Monoclinic Gd3Cu4Ga4 from first principles

The starting structure is that of Eu3Ni4Ga4 (I-43m), with Eu replaced by Gd, and Ni replaced by Cu.

VASP relaxed the atoms and the lattice in PBE+U, with PBE PAW potentials (Cu, Ga_d, Gd), a 520 eV cutoff, Gaussian smearing of 0.1 eV, U = 6 eV on Gd f and 4×4×3 k-points along the computed cell's own vectors. The spins are collinear and spin–orbit coupling is left out, so no moment has an orbital part. An atom's moment is the part within a sphere round it, so the atoms' moments needn't add up to the cell's. In a test, a search of spin orders like the one below ended with antiparallel spins for three in four known antiferromagnets, and with parallel ones for seven in eight ferromagnets.

Computing times, on virtual CPUs of a shared server
Method | k-points | Work | Runs | Total CPU time
PBE+U (VASP) | 4×4×3 | 1 cell of 22 atoms, relaxed | 8 | 66 h
A total includes any relaxation, mostly from another method's geometry, and further runs for band edges, spin states, other properties or references, whose cells and meshes can differ.

The relaxed crystal lies within 0.1 Å of the higher symmetry I-43m. In a test of crystals so near a higher symmetry, about one in twenty had stopped over 1 meV per atom short of its minimum. The PBE+U formation energy is against the pure elements, each relaxed by the same method, and has no fitted corrections. In a test on known compounds, such values lay typically 0.05 eV per atom from measured enthalpies, and over 0.18 in one case of ten. It doesn't show whether the crystal is stable against other compounds.

Property | Method and value
Net spin moment of the 22-atom cell | PBE+U gives 0.00 μB
Formation energy | PBE+U gives −0.372 eV/atom
Volume | PBE+U gives 19.21 Å³ per atom

In PBE+U the state given has antiparallel spins that cancel, and no gap or one of under 0.1 eV. Its spins started with sizes of 7 μB on Gd. The cell was doubled to hold this order. The crystal was first relaxed from a start with parallel spins, and two other patterns of signs were then tried at that geometry. The lower lay 13 meV per atom of Gd below the first state, so it was relaxed in its turn and is the one given. The first had parallel spins, with a net moment of 43.22 μB for this cell. An order that wasn't tried may lie lower. The relaxation kept the symmetry of the atoms and their starting spins. Any distortions of under 0.02 Å were then averaged out. The crystal started in the space group I-43m and ended in Cm. That change may belong to this one state at 0 K, and need not be seen in a sample.

The crystal is monoclinic (Cm). Its 22-atom cell in POSCAR format:
Gd3Cu4Ga4
1.0
-3.7534 3.7533 3.7323
3.7533 -3.7534 3.7323
7.5418 7.5418 -0.0002
Cu Ga Gd
8 8 6
Direct
0.8758 0.8758 0.1228
0.3761 0.3761 0.378
0.2469 0.0019 0.0004
0.0019 0.2469 0.0004
0.3758 0.3758 0.6228
0.8761 0.8761 0.878
0.7469 0.5019 0.5004
0.5019 0.7469 0.5004
0.698 0.698 0.3028
0.1975 0.1975 0.198
0.0012 0.6055 0.9998
0.6055 0.0012 0.9998
0.198 0.198 0.8028
0.6975 0.6975 0.698
0.5012 0.1055 0.4998
0.1055 0.5012 0.4998
0.2494 0.747 0.2492
0.747 0.2494 0.2492
0.5006 0.5006 0.9995
0.7494 0.247 0.7492
0.247 0.7494 0.7492
0.0006 0.0006 0.4995

Spin moments in μB, in the same order of atoms:
PBE+U: 0.00 0.00 0.00 0.00 0.00 0.00 0.00 0.00 −0.01 −0.01 −0.01 −0.01 0.01 0.01 0.01 0.01 6.98 6.98 6.96 −6.98 −6.98 −6.96